Magnetic moments of Mn3Ta4O12F2 (R-3m)

The starting structure is that of Ca3Ta4O12F2 (R-3m), with Ca replaced by Mn.

Method
VASP relaxed the atoms and the lattice in PBE+U, with PBE PAW potentials (O, F, Mn_pv, Ta_pv), a 520 eV cutoff, Gaussian smearing of 0.05 eV, U = 3.9 eV on Mn d and 4×4×4 k-points along the computed cell's own vectors. r2SCAN was run once at that geometry, with no U, from the same starting spins. The spins are collinear and spin–orbit coupling is left out, so no moment has an orbital part. An atom's moment is the part within a sphere round it, so the atoms' moments needn't add up to the cell's. In a test, such moments on V to Ni lay typically 0.2 to 0.4 μB from measured ordered moments. In a test, a search of spin orders like the one below ended with antiparallel spins for three in four known antiferromagnets, and with parallel ones for seven in eight ferromagnets.

Computing times, on virtual CPUs of a shared server
Method | k-points | Work | Runs | Total CPU time
PBE+U (VASP) | 4×4×4 | 1 cell of 21 atoms, relaxed | 3 | 88 min
r2SCAN (VASP) | 4×4×4 | 1 cell of 21 atoms, fixed geometry | 1 | 64 min
A total includes any relaxation, mostly from another method's geometry, and further runs for band edges, spin states, other properties or references, whose cells and meshes can differ.

A machine-learned potential finds that the relaxed structure, once disturbed, distorts and gains about 28 meV per atom or more. The PBE+U formation energy is against the pure elements, each relaxed by the same method but with no U on Mn. It includes the fitted corrections of Wang et al. (2021) that the Materials Project uses: −0.687 eV for each O, −0.462 eV for each F and −1.668 eV for each Mn. In a test on known compounds, such values lay typically 0.05 eV per atom from measured enthalpies, and over 0.18 in one case of ten. It doesn't show whether the crystal is stable against other compounds.

Results
Net spin moment of the 21-atom cell: PBE+U gives 15.00 μB, r2SCAN gives 15.00 μB
Formation energy: PBE+U gives −2.999 eV/atom
Volume: PBE+U gives 13.41 Å³ per atom

In PBE+U the state given has parallel spins, and a gap at the computed k-points. Its spins started with sizes of 5 μB on Mn. The crystal was first relaxed from a start with parallel spins, and one other pattern of signs was then tried at that geometry. The first state is the one given. The other had antiparallel spins that don't cancel, with a net moment of 5.00 μB for this cell, and lay within 1 meV per atom of Mn of it, above or below. So small a difference leaves the true order open. The relaxation kept the symmetry of the atoms and their starting spins. Any distortions of under 0.02 Å were then averaged out.

Structure
The crystal is trigonal (R-3m). Its 21-atom cell in JSON:
{"lattice_angstrom": [[3.6957, 2.1337, 5.9502], [-3.6957, 2.1337, 5.9502], [0.0, -4.2674, 5.9502]], "species": ["O", "O", "O", "O", "O", "O", "O", "O", "O", "O", "O", "O", "F", "F", "Mn", "Mn", "Mn", "Ta", "Ta", "Ta", "Ta"], "fractional": [[0.9416, 0.319, 0.319], [0.3211, 0.9264, 0.9264], [0.319, 0.319, 0.9416], [0.9264, 0.9264, 0.3211], [0.9264, 0.3211, 0.9264], [0.319, 0.9416, 0.319], [0.0584, 0.681, 0.681], [0.6789, 0.0736, 0.0736], [0.681, 0.681, 0.0584], [0.0736, 0.0736, 0.6789], [0.0736, 0.6789, 0.0736], [0.681, 0.0584, 0.681], [0.3542, 0.3542, 0.3542], [0.6458, 0.6458, 0.6458], [0.0, 0.5, 0.5], [0.5, 0.5, 0.0], [0.5, 0.0, 0.5], [0.0, 0.0, 0.0], [0.5, 0.0, 0.0], [0.0, 0.0, 0.5], [0.0, 0.5, 0.0]]}

Spin moments in μB, in the same order of atoms:
PBE+U: 0.01 0.02 0.01 0.02 0.02 0.01 0.01 0.02 0.01 0.02 0.02 0.01 0.04 0.04 4.69 4.69 4.69 0.02 0.01 0.01 0.01
r2SCAN: 0.01 0.02 0.01 0.02 0.02 0.01 0.01 0.02 0.01 0.02 0.02 0.01 0.05 0.05 4.64 4.64 4.64 0.02 0.01 0.01 0.01